Relaxed structures: Li2BiAsO6

In Li2BiAsO6, every As atom was replaced by P or Sb. Each began in the structure of Li2BiAsO6, and the atoms and the lattice relaxed within its symmetry.

Li2BiSbO6 (R3), held on the lattice of Li2BiAsO6, relaxed in PBEsol (VASP):
{"group": "R3", "cell": {"a": 5.188, "c": 14.153}, "sites": [["Bi", "3a", 0, 0, 0.3496], ["Li", "3a", 0, 0, 0.1397], ["Li", "3a", 0, 0, 0.863], ["O", "9b", 0.0049, 0.7068, 0.7472], ["O", "9b", 0.0102, 0.3667, 0.9176], ["Sb", "3a", 0, 0, 0.6534]]}
